Relaxed structures: InGa3Al2N6

In InGa3Al2N6, every N atom was replaced by P or Sb. Each began in the structure of InGa3Al2N6, and the atoms and the lattice relaxed within its symmetry.

InGa3Al2P6 (C222), relaxed in PBEsol:
{"group": "C222", "cell": {"a": 5.533, "b": 16.538, "c": 5.516}, "sites": [["Al", "4g", 0, 0.3305, 0], ["Ga", "2a", 0, 0, 0], ["Ga", "4h", 0, 0.1675, 0.5], ["In", "2c", 0, 0.5, 0.5], ["P", "4k", 0.25, 0.25, 0.2556], ["P", "8l", 0.2384, 0.0877, 0.763]]}

InGa3Al2Sb6 (C222), relaxed in PBEsol:
{"group": "C222", "cell": {"a": 6.204, "b": 18.543, "c": 6.193}, "sites": [["Al", "4g", 0, 0.3307, 0], ["Ga", "2a", 0, 0, 0], ["Ga", "4h", 0, 0.1669, 0.5], ["In", "2c", 0, 0.5, 0.5], ["Sb", "4k", 0.25, 0.25, 0.2571], ["Sb", "8l", 0.24, 0.0867, 0.7606]]}
